CoPtPdSi3 (P4mm)

CoPtPdSi3 was modelled from RuPtPdSi3 (P4mm; itself made from RuSi by substitution) by replacing Ru by Co.

PBEsol: plane-wave DFT (GPAW), gave the structure
MACE-MPA-0: machine-learned potential, relaxed for itself

Computing times, on virtual CPUs of a shared Intel Xeon server
Method | k-points | One run
PBEsol (GPAW) | 12×12×4 | 2.4 min on 2 CPUs
LAK (VASP) | 12×12×4 | not given
MACE-MPA-0 | n/a | under 1 s on 1 CPU
One run is the wall time to compute the 6-atom cell from scratch, at fixed geometry with those k-points, plus any analysis of its bands, orbitals and charges, which differs between methods.

A machine-learned potential finds that this structure, once disturbed, distorts and gains at least 132 meV per atom. The properties listed below are for a state with no moment on Co. The density of states is a broadened average over interpolated bands, and can be 20% or more from the value at the Fermi level itself.

The crystal is tetragonal (P4mm). Its primitive cell in fractional coordinates:
a, b, c = 2.908, 2.908, 9.129 Å; α, β, γ = 90°, 90°, 90°
Si 0.5 0.5 0.1399
Si 0.5 0.5 0.5004
Si 0.5 0.5 0.8596
Co 0 0 0.0004
Pd 0 0 0.3146
Pt 0 0 0.6851

At 0 K, MACE-MPA-0 finds it unstable, with imaginary vibration at the zone centre (down to 50i cm⁻¹).

Property | PBEsol | MACE-MPA-0
Formation energy (eV/atom) | −0.352 | −0.299
Volume per atom (Å³) | 12.87 | 12.94
Density of states at E_F (states/eV per atom) | 0.52 | n/a

It has no band gap in PBEsol.